Relaxed structures: MgZnO2

In MgZnO2, every Mg atom was replaced by Ca or Cd. Each began in the structure of MgZnO2, and the atoms and the lattice relaxed within its symmetry.

MgZnO2 (R3m), relaxed in WC (GPAW):
{"group": "R3m", "cell": {"a": 3.233, "c": 15.697}, "sites": [["Mg", "3a", 0, 0, 0.0014], ["O", "3a", 0, 0, 0.374], ["O", "3a", 0, 0, 0.8753], ["Zn", "3a", 0, 0, 0.4992]]}

MgZnO2 (R3m), relaxed in r2SCAN+rVV10 (VASP):
{"group": "R3m", "cell": {"a": 3.22, "c": 15.687}, "sites": [["Mg", "3a", 0, 0, 0.0013], ["O", "3a", 0, 0, 0.3736], ["O", "3a", 0, 0, 0.876], ["Zn", "3a", 0, 0, 0.4991]]}

CaZnO2 (R3m), relaxed in PBEsol (our DFT code):
{"group": "R3m", "cell": {"a": 3.44, "c": 16.829}, "sites": [["Ca", "3a", 0, 0, 0.001], ["O", "3a", 0, 0, 0.3835], ["O", "3a", 0, 0, 0.867], ["Zn", "3a", 0, 0, 0.4984]]}

CaZnO2 (R3m), relaxed in WC (GPAW):
{"group": "R3m", "cell": {"a": 3.445, "c": 16.86}, "sites": [["Ca", "3a", 0, 0, 0.999], ["O", "3a", 0, 0, 0.1331], ["O", "3a", 0, 0, 0.6162], ["Zn", "3a", 0, 0, 0.5016]]}

CaZnO2 (R3m), relaxed in r2SCAN+rVV10 (VASP):
{"group": "R3m", "cell": {"a": 3.448, "c": 16.917}, "sites": [["Ca", "3a", 0, 0, 0.9993], ["O", "3a", 0, 0, 0.1332], ["O", "3a", 0, 0, 0.6159], ["Zn", "3a", 0, 0, 0.5015]]}

CdZnO2 (R3m), relaxed in WC (GPAW):
{"group": "R3m", "cell": {"a": 3.352, "c": 16.966}, "sites": [["Cd", "3a", 0, 0, 0.9966], ["O", "3a", 0, 0, 0.3857], ["O", "3a", 0, 0, 0.868], ["Zn", "3a", 0, 0, 0.4997]]}

CdZnO2 (R3m), relaxed in r2SCAN+rVV10 (VASP):
{"group": "R3m", "cell": {"a": 3.359, "c": 17.056}, "sites": [["Cd", "3a", 0, 0, 0.0036], ["O", "3a", 0, 0, 0.1322], ["O", "3a", 0, 0, 0.6138], ["Zn", "3a", 0, 0, 0.5005]]}

CdZnO2 (R3m), held on the lattice of MgZnO2, relaxed in WC (GPAW):
{"group": "R3m", "cell": {"a": 3.233, "c": 15.697}, "sites": [["Cd", "3a", 0, 0, 0.9965], ["O", "3a", 0, 0, 0.3857], ["O", "3a", 0, 0, 0.8638], ["Zn", "3a", 0, 0, 0.504]]}

CdZnO2 (R3m), held on the lattice of MgZnO2, relaxed in r2SCAN+rVV10 (VASP):
{"group": "R3m", "cell": {"a": 3.22, "c": 15.687}, "sites": [["Cd", "3a", 0, 0, 0.0039], ["O", "3a", 0, 0, 0.1368], ["O", "3a", 0, 0, 0.6136], ["Zn", "3a", 0, 0, 0.4957]]}
